Relaxed structures from a DFT study of K on Hf's site in HfO2 (Pca21)

They can include metastable forms and reference structures, such as a clean host or a free molecule. Learned potentials proposed many of the starting structures, and made any amorphous part.

A periodic cell (Hf31KO64, charge -3), relaxed in r2SCAN:
96
Lattice="10.4923 0 0 5.2462 -10.0601 0 5.2462 0 -10.1175" pbc="T T T"
Hf 15.891 -8.882 -10.113
K 10.596 -8.833 -10.076
Hf 15.913 -3.863 -10.084
Hf 13.272 -1.177 -10.083
O 14.508 -9.876 -8.853
O 11.877 -5.251 -8.855
O 9.255 -4.839 -8.86
O 11.822 -0.227 -8.866
O 17.129 -5.236 -8.83
O 14.526 -4.866 -8.846
O 19.584 -10.026 -8.718
O 6.721 -0.325 -8.71
O 16.449 -7.913 -8.279
O 8.593 -7.223 -8.317
O 13.827 -7.235 -8.32
O 5.934 -2.896 -8.261
O 11.198 -2.886 -8.286
O 13.836 -2.288 -8.301
O 8.601 -2.216 -8.285
O 11.248 -7.879 -7.876
Hf 12.913 -8.92 -7.552
Hf 18.2 -8.933 -7.614
Hf 15.563 -6.22 -7.595
Hf 7.686 -3.866 -7.585
Hf 12.934 -3.898 -7.579
Hf 5.074 -1.159 -7.586
Hf 10.3 -1.188 -7.607
Hf 10.301 -6.218 -7.547
O 11.722 -0.21 -6.356
O 14.345 -9.896 -6.322
O 9.096 -9.845 -6.264
O 6.445 -5.229 -6.316
O 11.7 -5.234 -6.294
O 14.329 -4.853 -6.327
O 9.068 -4.84 -6.311
O 6.452 -0.219 -6.245
O 7.184 -7.895 -5.788
O 15.043 -7.203 -5.79
O 7.172 -2.863 -5.765
O 4.54 -2.175 -5.762
O 9.8 -2.179 -5.769
O 9.802 -7.161 -5.694
O 12.422 -2.872 -5.75
O 12.492 -7.963 -5.602
Hf 15.928 -8.899 -5.077
Hf 5.425 -3.852 -5.058
Hf 10.678 -8.875 -5.039
Hf 8.042 -6.218 -5.035
Hf 13.295 -6.214 -5.036
Hf 10.666 -3.85 -5.033
Hf 8.05 -1.173 -5.033
Hf 13.299 -1.167 -5.044
O 11.897 -0.164 -3.859
O 9.302 -9.884 -3.776
O 14.553 -9.861 -3.811
O 6.692 -5.176 -3.804
O 11.909 -5.216 -3.779
O 9.296 -4.837 -3.785
O 14.528 -4.831 -3.811
O 6.679 -0.194 -3.75
O 5.959 -7.858 -3.304
O 8.607 -7.204 -3.272
O 13.816 -7.192 -3.265
O 8.585 -2.198 -3.277
O 11.183 -7.9 -3.194
O 5.941 -2.841 -3.246
O 11.182 -2.849 -3.23
O 3.32 -2.156 -3.229
Hf 7.681 -8.89 -2.508
Hf 12.956 -8.885 -2.506
Hf 5.068 -6.191 -2.529
Hf 10.323 -6.206 -2.518
Hf 7.697 -3.843 -2.52
Hf 12.929 -3.828 -2.511
Hf 5.081 -1.15 -2.498
Hf 10.331 -1.139 -2.475
O 1.394 -0.37 -1.387
O 8.926 -0.001 -1.371
O 9.116 -9.809 -1.252
O 6.448 -5.164 -1.278
O 11.72 -5.218 -1.264
O 9.08 -4.828 -1.269
O 3.841 -4.655 -1.278
O 6.409 -0.168 -1.247
O 7.317 -7.759 -0.892
O 4.416 -6.948 -0.86
O 12.428 -7.915 -0.682
O 9.869 -7.136 -0.677
O 7.145 -2.849 -0.723
O 9.799 -2.197 -0.689
O 4.546 -2.115 -0.679
O 1.921 -2.897 -0.646
Hf 8.041 -6.203 -0.007
Hf 13.306 -6.182 -0.021
Hf 5.388 -3.846 -0.007
Hf 2.757 -1.132 0.001

A periodic cell (Hf31KO64, charge -1), relaxed in r2SCAN:
96
Lattice="10.4923 0 0 5.2462 -10.0601 0 5.2462 0 -10.1175" pbc="T T T"
Hf 13.316 -6.228 -10.107
Hf 15.878 -3.835 -10.077
Hf 13.28 -1.168 -10.104
Hf 7.967 -1.128 -10.116
Hf 10.694 -3.867 -10.05
Hf 18.147 -6.418 -9.753
O 14.526 -9.862 -8.87
O 11.814 -0.201 -8.862
O 19.601 -9.985 -8.772
O 11.898 -5.241 -8.834
O 9.18 -4.848 -8.826
O 14.512 -4.846 -8.819
O 6.684 -0.239 -8.782
O 17.033 -5.134 -8.737
O 16.653 -7.703 -8.507
O 8.679 -7.292 -8.253
O 13.906 -7.252 -8.314
O 11.192 -2.888 -8.265
O 5.954 -2.828 -8.29
O 13.826 -2.254 -8.305
O 8.587 -2.166 -8.283
O 11.301 -7.804 -7.942
Hf 18.215 -8.997 -7.586
Hf 12.899 -8.911 -7.581
Hf 12.955 -3.87 -7.555
Hf 7.708 -3.814 -7.555
Hf 10.293 -1.178 -7.601
Hf 5.084 -1.12 -7.628
Hf 10.332 -6.172 -7.523
Hf 15.528 -6.184 -7.543
O 11.727 -0.21 -6.362
O 9.104 -9.854 -6.276
O 14.36 -9.884 -6.339
O 6.458 -5.215 -6.289
O 11.712 -5.227 -6.262
O 14.325 -4.861 -6.304
O 9.082 -4.826 -6.282
O 6.462 -0.205 -6.29
O 7.163 -7.892 -5.819
O 15.059 -7.209 -5.773
O 7.174 -2.85 -5.759
O 4.544 -2.174 -5.787
O 9.804 -2.181 -5.776
O 9.819 -7.17 -5.698
O 12.416 -2.873 -5.737
O 12.493 -7.973 -5.596
Hf 15.932 -8.925 -5.079
Hf 5.433 -3.823 -5.071
Hf 8.06 -1.172 -5.051
Hf 10.676 -8.892 -5.04
Hf 8.074 -6.237 -5.046
Hf 13.292 -6.238 -5.009
Hf 10.656 -3.854 -5.023
Hf 13.308 -1.186 -5.041
O 11.899 -0.185 -3.857
O 9.304 -9.917 -3.776
O 14.547 -9.878 -3.831
O 6.704 -5.207 -3.803
O 9.302 -4.854 -3.764
O 14.551 -4.843 -3.804
O 6.66 -0.239 -3.787
O 11.921 -5.239 -3.737
O 5.972 -7.894 -3.279
O 8.614 -7.233 -3.28
O 8.596 -2.213 -3.285
O 11.201 -7.918 -3.199
O 13.9 -7.232 -3.246
O 5.957 -2.886 -3.244
O 11.197 -2.882 -3.201
O 3.317 -2.213 -3.25
Hf 5.191 -6.159 -2.699
Hf 12.955 -8.93 -2.588
Hf 7.703 -8.921 -2.499
Hf 10.33 -6.224 -2.511
Hf 7.723 -3.851 -2.504
Hf 12.867 -3.833 -2.484
Hf 5.07 -1.216 -2.514
Hf 10.327 -1.135 -2.478
O 14.181 -10.051 -1.4
O 1.356 -0.344 -1.369
O 9.114 -9.881 -1.255
O 6.456 -5.222 -1.276
O 6.406 -0.247 -1.265
O 11.715 -5.248 -1.192
O 9.088 -4.854 -1.247
O 3.969 -4.83 -1.23
O 7.323 -7.78 -0.877
O 4.099 -6.283 -0.878
O 12.509 -8.026 -0.737
O 9.893 -7.185 -0.697
O 1.921 -2.918 -0.669
O 7.156 -2.881 -0.697
O 4.493 -2.26 -0.74
O 9.783 -2.192 -0.708
K 5.174 -8.546 -0.064
Hf 10.646 -8.953 -0.047

A periodic cell (Hf31KO64, charge +1), relaxed in r2SCAN:
96
Lattice="10.4923 0 0 5.2462 -10.0601 0 5.2462 0 -10.1175" pbc="T T T"
Hf 10.719 -3.855 -10.071
Hf 15.917 -3.814 -10.098
Hf 13.251 -1.195 -10.104
Hf 13.397 -6.093 -9.944
Hf 18.126 -6.416 -9.765
O 12.253 -7.823 -9.573
O 14.519 -9.833 -8.899
O 11.808 -0.17 -8.895
O 19.597 -9.968 -8.829
O 11.905 -5.172 -8.784
O 9.205 -4.811 -8.829
O 14.53 -4.823 -8.818
O 6.671 -0.279 -8.813
O 17.063 -5.113 -8.726
O 16.677 -7.668 -8.559
O 11.403 -7.723 -8.352
O 8.734 -7.287 -8.294
O 5.959 -2.83 -8.304
O 11.214 -2.841 -8.311
O 13.827 -2.23 -8.301
O 8.59 -2.135 -8.309
O 13.994 -7.154 -8.078
Hf 12.984 -8.929 -7.664
Hf 5.1 -1.102 -7.679
Hf 18.232 -8.986 -7.618
Hf 10.293 -6.051 -7.557
Hf 7.706 -3.762 -7.557
Hf 10.308 -1.167 -7.628
Hf 15.607 -6.159 -7.47
Hf 12.96 -3.826 -7.514
O 14.384 -9.84 -6.365
O 6.488 -0.157 -6.357
O 11.744 -0.2 -6.398
O 9.13 -9.85 -6.33
O 6.514 -5.193 -6.254
O 11.695 -5.204 -6.265
O 9.096 -4.817 -6.299
O 14.352 -4.835 -6.299
O 7.166 -7.899 -5.817
O 12.436 -7.908 -5.771
O 9.817 -7.202 -5.826
O 7.168 -2.828 -5.767
O 4.565 -2.17 -5.809
O 9.81 -2.174 -5.819
O 12.405 -2.877 -5.738
O 15.133 -7.153 -5.643
Hf 10.694 -8.894 -5.093
Hf 15.924 -8.932 -5.083
Hf 8.079 -6.246 -5.061
Hf 5.434 -3.818 -5.06
Hf 8.081 -1.17 -5.08
Hf 13.338 -1.21 -5.123
Hf 13.287 -6.235 -5.045
Hf 10.646 -3.842 -5.01
O 11.915 -0.23 -3.928
O 9.297 -9.937 -3.833
O 14.56 -9.905 -3.848
O 6.697 -5.237 -3.797
O 9.306 -4.92 -3.779
O 14.524 -4.838 -3.808
O 6.656 -0.247 -3.836
O 11.915 -5.257 -3.742
O 11.175 -7.92 -3.257
O 8.57 -7.277 -3.262
O 13.887 -7.27 -3.284
O 8.614 -2.27 -3.335
O 3.312 -2.215 -3.283
O 5.963 -2.921 -3.223
O 11.192 -2.897 -3.201
O 6.001 -7.958 -3.125
Hf 7.754 -9.085 -2.693
Hf 5.171 -6.18 -2.728
Hf 12.919 -8.944 -2.622
Hf 10.306 -6.241 -2.505
Hf 7.743 -3.894 -2.52
Hf 12.885 -3.852 -2.526
Hf 5.068 -1.258 -2.535
Hf 10.31 -1.165 -2.479
O 8.844 -0.069 -1.458
O 1.341 -0.237 -1.414
O 9.065 -9.867 -1.294
O 4.016 -4.793 -1.26
O 6.359 -0.257 -1.29
O 6.536 -5.403 -1.232
O 11.71 -5.293 -1.177
O 9.143 -4.821 -1.245
O 4.059 -6.244 -0.916
O 12.434 -7.999 -0.796
O 4.504 -2.25 -0.753
O 9.622 -7.275 -0.718
O 1.92 -2.901 -0.719
O 7.172 -2.935 -0.726
O 9.8 -2.168 -0.695
K 4.963 -8.538 -0.301
Hf 10.64 -8.962 -0.077
Hf 2.698 -1.126 -0.026

A periodic cell (Hf31KO64, charge +3), relaxed in r2SCAN:
96
Lattice="10.4923 0 0 5.2462 -10.0601 0 5.2462 0 -10.1175" pbc="T T T"
Hf 15.957 -9.097 -10.105
Hf 13.146 -1.392 -10.061
K 10.94 -8.311 -10.023
Hf 13.23 -5.964 -9.993
O 19.681 -9.899 -9.584
O 9.175 -4.857 -8.851
O 14.575 -9.944 -8.805
O 11.776 -5.266 -8.751
O 17.091 -5.249 -8.846
O 14.46 -4.772 -8.844
O 11.908 -0.203 -8.803
O 6.735 -0.203 -8.736
O 16.43 -7.853 -8.368
O 8.766 -7.314 -8.395
O 13.761 -7.216 -8.36
O 11.226 -2.829 -8.379
O 5.942 -2.884 -8.314
O 8.595 -2.204 -8.274
O 13.838 -2.087 -8.219
Hf 13.147 -9.049 -7.58
Hf 15.538 -6.198 -7.596
Hf 7.65 -3.845 -7.583
Hf 12.908 -3.784 -7.552
Hf 5.204 -1.192 -7.569
Hf 18.055 -8.795 -7.539
Hf 10.338 -1.249 -7.506
Hf 10.181 -6.058 -7.425
O 11.426 -7.841 -7.249
O 9.123 -9.831 -6.585
O 6.425 -5.204 -6.312
O 11.683 -5.133 -6.269
O 9.044 -4.803 -6.295
O 14.337 -4.753 -6.345
O 11.668 -0.124 -6.313
O 14.327 -9.871 -6.155
O 6.518 -0.192 -6.247
O 12.299 -7.76 -6.026
O 14.986 -7.209 -5.905
O 7.094 -7.86 -5.773
O 7.166 -2.836 -5.761
O 12.385 -2.795 -5.799
O 4.593 -2.107 -5.772
O 9.716 -7.133 -5.671
O 9.783 -2.164 -5.727
Hf 13.293 -1.129 -5.154
Hf 10.65 -8.887 -5.087
Hf 13.313 -6.034 -5.11
Hf 5.444 -3.815 -5.051
Hf 7.988 -6.203 -4.994
Hf 10.656 -3.792 -4.97
Hf 15.838 -8.852 -4.928
Hf 8.023 -1.192 -4.91
O 9.285 -9.865 -3.913
O 11.923 -0.187 -3.869
O 6.651 -5.198 -3.757
O 11.934 -5.175 -3.771
O 9.291 -4.844 -3.788
O 14.504 -4.837 -3.822
O 13.879 -7.362 -3.686
O 6.666 -0.122 -3.746
O 14.574 -9.902 -3.522
O 11.292 -7.833 -3.344
O 8.635 -7.236 -3.294
O 3.349 -2.155 -3.318
O 6.037 -7.876 -3.172
O 5.99 -2.869 -3.227
O 11.214 -2.833 -3.2
O 8.592 -2.227 -3.19
Hf 7.79 -8.999 -2.643
Hf 4.976 -6.236 -2.589
Hf 10.334 -6.202 -2.616
Hf 5.112 -1.18 -2.573
Hf 7.727 -3.883 -2.536
Hf 12.963 -3.788 -2.512
Hf 13.02 -8.693 -2.421
Hf 10.421 -1.173 -2.354
O 9.201 -9.934 -1.315
O 14.405 -7.341 -1.269
O 11.672 -5.249 -1.271
O 9.098 -4.927 -1.278
O 3.805 -4.835 -1.261
O 1.427 -0.222 -1.324
O 6.32 -5.513 -1.151
O 6.522 -0.329 -1.229
O 14.302 -9.954 -0.976
O 8.041 -7.777 -0.837
O 12.057 -7.814 -0.767
O 9.501 -7.428 -0.766
O 4.535 -2.22 -0.756
O 7.163 -3.163 -0.654
O 1.897 -2.868 -0.697
O 9.724 -2.259 -0.7
Hf 13.21 -6.215 -0.035
Hf 5.304 -3.922 -0.013
Hf 10.677 -3.886 -0.012
Hf 2.784 -1.169 -0.009

A periodic cell (Hf31KO64, charge -2, atomic moments summing to 0.9 μB), relaxed in r2SCAN:
96
Lattice="10.4923 0 0 5.2462 -10.0601 0 5.2462 0 -10.1175" pbc="T T T"
Hf 15.893 -8.899 -10.113
K 10.546 -8.767 -10.115
Hf 10.653 -3.861 -10.098
Hf 15.891 -3.85 -10.08
Hf 13.273 -1.174 -10.092
Hf 18.428 -6.18 -10.049
O 14.511 -9.878 -8.868
O 11.884 -5.249 -8.859
O 11.824 -0.227 -8.871
O 17.112 -5.218 -8.806
O 14.533 -4.87 -8.831
O 9.238 -4.821 -8.831
O 19.586 -10.01 -8.736
O 6.701 -0.292 -8.746
O 16.461 -7.897 -8.298
O 8.587 -7.221 -8.311
O 13.831 -7.237 -8.312
O 5.943 -2.878 -8.273
O 11.2 -2.889 -8.288
O 13.839 -2.285 -8.315
O 8.592 -2.193 -8.283
O 11.245 -7.871 -7.887
Hf 12.905 -8.92 -7.565
Hf 18.198 -8.943 -7.612
Hf 15.552 -6.226 -7.57
Hf 12.942 -3.892 -7.572
Hf 7.695 -3.846 -7.574
Hf 10.3 -1.188 -7.612
Hf 5.074 -1.146 -7.607
Hf 10.304 -6.207 -7.541
O 11.726 -0.214 -6.362
O 14.352 -9.89 -6.334
O 9.098 -9.847 -6.273
O 6.445 -5.221 -6.314
O 11.701 -5.237 -6.287
O 14.319 -4.86 -6.309
O 9.071 -4.837 -6.298
O 6.457 -0.217 -6.266
O 7.175 -7.897 -5.786
O 15.048 -7.199 -5.757
O 7.172 -2.861 -5.762
O 12.418 -2.874 -5.753
O 4.536 -2.174 -5.781
O 9.8 -2.179 -5.777
O 9.803 -7.166 -5.698
O 12.496 -7.969 -5.589
Hf 15.928 -8.917 -5.089
Hf 5.424 -3.836 -5.071
Hf 13.298 -1.172 -5.051
Hf 10.673 -8.884 -5.046
Hf 8.053 -6.226 -5.043
Hf 13.291 -6.225 -5.016
Hf 10.66 -3.854 -5.037
Hf 8.053 -1.171 -5.045
O 11.893 -0.17 -3.861
O 9.3 -9.894 -3.777
O 14.541 -9.855 -3.821
O 6.688 -5.194 -3.811
O 11.912 -5.222 -3.766
O 9.292 -4.839 -3.778
O 14.539 -4.826 -3.795
O 6.664 -0.213 -3.768
O 5.952 -7.882 -3.279
O 8.601 -7.215 -3.275
O 5.949 -2.853 -3.257
O 8.595 -2.192 -3.284
O 11.188 -7.902 -3.196
O 13.849 -7.186 -3.2
O 11.194 -2.863 -3.226
O 3.32 -2.177 -3.245
Hf 5.148 -6.169 -2.633
Hf 7.695 -8.909 -2.504
Hf 12.944 -8.907 -2.542
Hf 10.312 -6.212 -2.516
Hf 7.707 -3.837 -2.518
Hf 12.907 -3.826 -2.508
Hf 5.078 -1.172 -2.503
Hf 10.329 -1.139 -2.484
O 14.175 -10.052 -1.386
O 1.382 -0.367 -1.382
O 9.114 -9.838 -1.25
O 6.452 -5.147 -1.304
O 9.075 -4.834 -1.258
O 6.407 -0.169 -1.257
O 11.693 -5.225 -1.244
O 3.824 -4.778 -1.223
O 7.314 -7.756 -0.893
O 12.497 -7.924 -0.68
O 9.88 -7.156 -0.681
O 4.507 -6.72 -0.748
O 1.938 -2.924 -0.659
O 7.148 -2.846 -0.722
O 4.525 -2.18 -0.714
O 9.803 -2.191 -0.702
Hf 8.053 -6.209 0
Hf 2.746 -1.136 -0.001

A periodic cell (Hf31KO64, atomic moments summing to 0.8 μB), relaxed in r2SCAN:
96
Lattice="10.4923 0 0 5.2462 -10.0601 0 5.2462 0 -10.1175" pbc="T T T"
Hf 10.692 -3.871 -10.064
Hf 15.868 -3.836 -10.08
Hf 13.291 -1.168 -10.106
Hf 18.135 -6.41 -9.756
O 14.554 -9.881 -8.87
O 11.827 -0.202 -8.863
O 19.61 -9.988 -8.767
O 11.853 -5.312 -8.823
O 14.489 -4.855 -8.819
O 9.156 -4.845 -8.825
O 6.693 -0.207 -8.789
O 17.017 -5.132 -8.737
O 16.667 -7.695 -8.513
O 8.735 -7.308 -8.285
O 13.876 -7.275 -8.336
O 11.188 -2.915 -8.268
O 5.951 -2.815 -8.296
O 13.824 -2.255 -8.302
O 8.585 -2.159 -8.281
O 11.26 -7.899 -7.677
Hf 13.002 -8.994 -7.598
Hf 18.216 -8.995 -7.589
Hf 12.946 -3.871 -7.565
Hf 7.685 -3.801 -7.561
Hf 10.316 -1.202 -7.598
Hf 5.084 -1.123 -7.618
Hf 15.518 -6.189 -7.547
Hf 10.275 -6.093 -7.483
O 11.727 -0.205 -6.361
O 14.368 -9.896 -6.331
O 9.103 -9.848 -6.275
O 6.443 -5.219 -6.288
O 11.706 -5.215 -6.252
O 9.072 -4.821 -6.284
O 14.321 -4.849 -6.307
O 6.485 -0.216 -6.285
O 7.156 -7.883 -5.833
O 15.024 -7.222 -5.796
O 7.179 -2.86 -5.755
O 4.55 -2.162 -5.783
O 9.806 -2.18 -5.776
O 12.448 -7.912 -5.749
O 9.797 -7.147 -5.674
O 12.42 -2.869 -5.746
Hf 10.64 -8.901 -5.059
Hf 15.939 -8.916 -5.073
Hf 5.438 -3.811 -5.068
Hf 8.055 -6.237 -5.025
Hf 13.301 -6.167 -5.008
Hf 10.659 -3.833 -5.001
Hf 8.059 -1.185 -5.038
Hf 13.304 -1.187 -5.039
O 11.904 -0.172 -3.853
O 9.304 -9.908 -3.778
O 14.548 -9.875 -3.832
O 6.699 -5.193 -3.795
O 9.302 -4.845 -3.765
O 14.553 -4.845 -3.81
O 6.663 -0.21 -3.801
O 11.929 -5.214 -3.733
O 5.977 -7.882 -3.291
O 11.225 -7.894 -3.262
O 8.607 -7.224 -3.262
O 13.891 -7.248 -3.309
O 3.319 -2.206 -3.251
O 8.595 -2.203 -3.273
O 5.964 -2.871 -3.247
O 11.199 -2.863 -3.199
Hf 5.193 -6.161 -2.706
Hf 12.957 -8.928 -2.586
Hf 7.704 -8.916 -2.49
Hf 10.334 -6.227 -2.523
Hf 7.726 -3.844 -2.498
Hf 12.867 -3.815 -2.47
Hf 5.072 -1.208 -2.518
Hf 10.329 -1.119 -2.47
O 14.197 -10.024 -1.386
O 1.36 -0.336 -1.363
O 9.118 -9.879 -1.253
O 6.451 -5.226 -1.275
O 6.416 -0.245 -1.273
O 11.711 -5.246 -1.191
O 3.964 -4.804 -1.233
O 9.092 -4.848 -1.25
O 7.3 -7.779 -0.866
O 4.054 -6.267 -0.921
O 12.499 -8.012 -0.751
O 9.888 -7.192 -0.711
O 1.911 -2.913 -0.663
O 7.155 -2.888 -0.682
O 4.49 -2.262 -0.746
O 9.779 -2.187 -0.71
Hf 10.656 -8.953 -0.056
K 5.174 -8.519 -0.022
Hf 8.073 -6.226 -0.011
Hf 2.729 -1.137 -0.009

A periodic cell (Hf31KO64, charge +2, atomic moments summing to 0.9 μB), relaxed in r2SCAN:
96
Lattice="10.4923 0 0 5.2462 -10.0601 0 5.2462 0 -10.1175" pbc="T T T"
Hf 15.934 -9.092 -10.094
K 10.948 -8.362 -10.109
Hf 13.137 -1.391 -10.056
Hf 13.233 -5.952 -9.991
O 19.675 -9.904 -9.505
O 9.2 -4.879 -8.857
O 14.468 -4.762 -8.851
O 14.534 -9.913 -8.799
O 11.795 -5.235 -8.758
O 17.09 -5.243 -8.843
O 11.881 -0.208 -8.811
O 6.729 -0.233 -8.747
O 8.67 -7.285 -8.394
O 11.223 -2.813 -8.365
O 16.393 -7.869 -8.345
O 13.743 -7.172 -8.32
O 5.947 -2.886 -8.304
O 8.6 -2.223 -8.297
O 13.828 -2.099 -8.227
O 11.206 -7.971 -7.572
Hf 15.538 -6.195 -7.586
Hf 7.671 -3.86 -7.575
Hf 5.194 -1.172 -7.614
Hf 13.039 -8.975 -7.535
Hf 18.051 -8.8 -7.549
Hf 10.23 -6.144 -7.457
Hf 12.908 -3.789 -7.541
Hf 10.301 -1.217 -7.515
O 9.103 -9.85 -6.598
O 6.434 -5.203 -6.314
O 11.688 -5.16 -6.284
O 9.056 -4.827 -6.306
O 14.335 -4.772 -6.349
O 6.497 -0.235 -6.252
O 11.658 -0.132 -6.317
O 14.312 -9.867 -6.161
O 15.046 -7.187 -5.859
O 7.125 -7.873 -5.767
O 12.446 -7.855 -5.788
O 12.393 -2.81 -5.784
O 4.588 -2.123 -5.795
O 9.75 -7.129 -5.663
O 7.181 -2.856 -5.746
O 9.782 -2.168 -5.736
Hf 13.312 -1.128 -5.164
Hf 10.71 -8.849 -5.12
Hf 13.305 -6.09 -5.114
Hf 5.432 -3.817 -5.059
Hf 7.999 -6.196 -5.01
Hf 10.657 -3.812 -5.005
Hf 15.846 -8.863 -4.935
Hf 8.024 -1.194 -4.921
O 9.307 -9.856 -3.931
O 11.938 -0.183 -3.88
O 6.653 -5.201 -3.765
O 11.925 -5.186 -3.782
O 9.286 -4.827 -3.795
O 14.508 -4.827 -3.819
O 6.692 -0.114 -3.745
O 13.889 -7.331 -3.615
O 14.588 -9.892 -3.502
O 11.276 -7.846 -3.275
O 8.634 -7.218 -3.293
O 3.356 -2.148 -3.315
O 6.044 -7.878 -3.167
O 5.99 -2.857 -3.236
O 11.211 -2.834 -3.215
O 8.59 -2.217 -3.18
Hf 7.811 -8.993 -2.664
Hf 4.977 -6.225 -2.59
Hf 10.332 -6.187 -2.618
Hf 5.117 -1.159 -2.585
Hf 7.719 -3.882 -2.541
Hf 12.965 -3.792 -2.532
Hf 13.007 -8.686 -2.395
Hf 10.428 -1.189 -2.361
O 9.206 -9.92 -1.325
O 11.674 -5.245 -1.272
O 9.1 -4.915 -1.282
O 3.81 -4.807 -1.264
O 1.439 -0.232 -1.349
O 14.417 -7.318 -1.24
O 6.328 -5.493 -1.153
O 6.527 -0.312 -1.236
O 14.302 -9.938 -0.908
O 8.042 -7.768 -0.834
O 9.499 -7.413 -0.751
O 12.066 -7.819 -0.723
O 7.163 -3.145 -0.661
O 1.9 -2.86 -0.709
O 4.551 -2.194 -0.746
O 9.731 -2.247 -0.691
Hf 13.219 -6.202 -0.029
Hf 5.304 -3.905 -0.003
Hf 10.688 -3.877 -0.006
Hf 2.787 -1.153 -0.006

A periodic cell (Hf31KO64, charge +3), relaxed in r2SCAN:
96
Lattice="10.4923 0 0 5.2462 -10.0601 0 5.2462 0 -10.1175" pbc="T T T"
Hf 10.735 -3.936 -10.084
Hf 15.877 -3.851 -10.112
Hf 13.27 -1.188 -10.074
Hf 8.147 -1.322 -10.001
Hf 18.162 -6.418 -9.768
O 6.74 -0.194 -8.991
O 14.67 -9.973 -8.85
O 9.143 -4.858 -8.858
O 19.65 -9.999 -8.78
O 11.862 -5.361 -8.834
O 17.02 -5.136 -8.768
O 14.501 -4.889 -8.849
O 11.889 -0.204 -8.787
O 16.721 -7.676 -8.568
O 13.974 -7.347 -8.432
O 6.009 -2.792 -8.373
O 8.837 -7.346 -8.324
O 11.209 -2.941 -8.29
O 13.865 -2.282 -8.32
O 8.656 -2.176 -8.224
Hf 13.121 -9.084 -7.749
Hf 5.105 -1.132 -7.672
Hf 18.255 -8.973 -7.569
Hf 15.543 -6.198 -7.57
Hf 12.959 -3.884 -7.587
Hf 7.665 -3.825 -7.574
Hf 10.254 -6.048 -7.481
Hf 10.432 -1.232 -7.506
O 11.503 -7.804 -7.34
O 14.38 -9.883 -6.366
O 6.528 -0.2 -6.391
O 9.129 -9.853 -6.289
O 6.458 -5.21 -6.32
O 11.721 -5.203 -6.263
O 9.099 -4.794 -6.323
O 14.343 -4.845 -6.336
O 11.759 -0.186 -6.207
O 12.331 -7.818 -6.092
O 17.613 -7.842 -5.869
O 14.979 -7.235 -5.839
O 7.163 -2.858 -5.801
O 12.425 -2.845 -5.796
O 4.573 -2.149 -5.817
O 9.756 -7.149 -5.711
O 9.815 -2.157 -5.727
Hf 10.609 -8.927 -5.098
Hf 8.048 -6.195 -5.082
Hf 5.447 -3.807 -5.077
Hf 8.021 -1.165 -5.119
Hf 13.377 -1.226 -5.066
Hf 15.908 -8.838 -5.032
Hf 13.312 -6.112 -5.04
Hf 10.673 -3.824 -5.015
O 14.493 -9.895 -3.863
O 14.535 -4.864 -3.851
O 6.627 -0.21 -3.851
O 9.293 -9.863 -3.762
O 6.676 -5.201 -3.828
O 11.954 -5.203 -3.754
O 9.301 -4.814 -3.801
O 11.823 -0.33 -3.779
O 11.276 -7.841 -3.41
O 13.936 -7.307 -3.414
O 6.072 -7.894 -3.285
O 8.634 -7.109 -3.318
O 3.334 -2.218 -3.299
O 8.492 -2.246 -3.345
O 5.94 -2.898 -3.246
O 11.17 -2.916 -3.192
Hf 5.184 -6.185 -2.749
Hf 12.936 -8.931 -2.62
Hf 10.389 -6.174 -2.585
Hf 7.702 -3.907 -2.512
Hf 12.881 -3.805 -2.49
Hf 10.069 -1.286 -2.547
Hf 5.061 -1.23 -2.523
Hf 7.943 -8.661 -2.337
O 1.392 -0.256 -2.275
O 8.896 -0.009 -1.405
O 6.489 -5.306 -1.298
O 9.13 -4.875 -1.271
O 3.998 -4.793 -1.28
O 6.377 -0.254 -1.262
O 9.048 -9.99 -1.187
O 11.73 -5.25 -1.192
O 4.024 -6.26 -0.997
O 9.797 -7.353 -0.935
O 12.483 -7.997 -0.805
O 4.525 -2.343 -0.769
O 7.269 -7.85 -0.713
O 7.176 -2.934 -0.689
O 1.881 -2.836 -0.732
O 9.765 -2.19 -0.733
K 5.088 -8.515 -0.103
Hf 10.685 -8.958 -0.044
Hf 8.096 -6.212 -0.011
